Computed properties of La3Ge2N3O4 (I-4m2)

This crystal was modelled from La3Ti2N3O4 (I-4m2) by replacing Ti by Ge.

We optimised the atoms and lattice with plane-wave PBE in VASP, keeping the symmetry. We then ran LAK (VASP) on the result. For comparison we relaxed it with the machine-learned potential SevenNet-0.

Computing times, on virtual CPUs of a shared server
Method | k-points | One run
PBE (VASP) | 6×6×6 | 3.1 min on 2 CPUs
LAK (VASP) | 6×6×6 | 9.3 min on 2 CPUs
SevenNet-0 | n/a | under 1 s on 1 CPU
One run is the wall time to compute the 12-atom cell from scratch, at fixed geometry with those k-points, plus any analysis of its bands, orbitals and charges, which differs between methods.

Band gap (eV): PBE gives 0.34, LAK gives 1.03
Formation energy (eV/atom): PBE gives −1.775, SevenNet-0 gives −1.840
Volume per atom (Å³): PBE gives 12.98, SevenNet-0 gives 12.96
Harmonic-mean electron mass (m_e): PBE gives 0.271, LAK gives 0.323
Harmonic-mean hole mass (m_e): PBE gives 1.11, LAK gives 1.14

In PBE the gap is indirect; the valence edge is mainly N p and O p.

At 0 K, SevenNet-0 finds it unstable, with imaginary vibration at the zone centre (down to 102i cm⁻¹).

The crystal is tetragonal (I-4m2). Its primitive cell in extended XYZ format, in Å:
12
Lattice="-2.7169 0 -2.7169 2.7169 0 -2.7169 -2.7169 -10.5508 0" pbc="T T T"
N 0 0 -2.717
N -1.358 -8.465 -1.358
N -1.358 -2.086 -1.358
O 0 -4.304 -2.717
O -2.717 -6.247 -2.717
O -1.358 -8.387 -4.075
O -1.358 -2.164 -4.075
Ge 0 -1.886 -2.717
Ge -2.717 -8.665 -2.717
La 0 0 0
La 0 -6.713 -2.717
La -2.717 -3.838 -2.717